Relaxed structures: Ca2AlTaO6

A uniaxial stress strained Ca2AlTaO6 along [100]. Positive strain is tensile. The atoms and the rest of the lattice relaxed, so that the only stress is the imposed one.

Ca2AlTaO6 (I4/m), -1% uniaxial strain along [100], relaxed in LDA (VASP):
{"group": "C2/m", "cell": {"a": 7.466, "b": 7.687, "c": 5.249, "beta": 134.61}, "sites": [["Al", "2a", 0, 0, 0], ["Ca", "4h", 0, 0.2493, 0.5], ["O", "4g", 0, 0.2444, 0], ["O", "4i", 0.1856, 0, 0.8823], ["O", "4i", 0.1974, 0.5, 0.5126], ["Ta", "2b", 0, 0.5, 0]]}

Ca2AlTaO6 (I4/m), -2% uniaxial strain along [100], relaxed in LDA (VASP):
{"group": "C2/m", "cell": {"a": 7.435, "b": 7.707, "c": 5.196, "beta": 134.22}, "sites": [["Al", "2a", 0, 0, 0], ["Ca", "4h", 0, 0.2485, 0.5], ["O", "4g", 0, 0.2447, 0], ["O", "4i", 0.1849, 0, 0.8805], ["O", "4i", 0.1973, 0.5, 0.5141], ["Ta", "2b", 0, 0.5, 0]]}

Ca2AlTaO6 (I4/m), -3% uniaxial strain along [100], relaxed in LDA (VASP):
{"group": "C2/m", "cell": {"a": 7.404, "b": 7.728, "c": 5.143, "beta": 133.82}, "sites": [["Al", "2a", 0, 0, 0], ["Ca", "4h", 0, 0.2478, 0.5], ["O", "4g", 0, 0.245, 0], ["O", "4i", 0.1842, 0, 0.8785], ["O", "4i", 0.1971, 0.5, 0.5156], ["Ta", "2b", 0, 0.5, 0]]}

Ca2AlTaO6 (I4/m), -3% uniaxial strain along [100], other dimensions held, relaxed in LDA (VASP):
{"group": "C2/m", "cell": {"a": 7.386, "b": 7.667, "c": 5.143, "beta": 134.13}, "sites": [["Al", "2a", 0, 0, 0], ["Ca", "4h", 0, 0.2484, 0.5], ["O", "4g", 0, 0.2443, 0], ["O", "4i", 0.1834, 0, 0.8776], ["O", "4i", 0.1966, 0.5, 0.5158], ["Ta", "2b", 0, 0.5, 0]]}
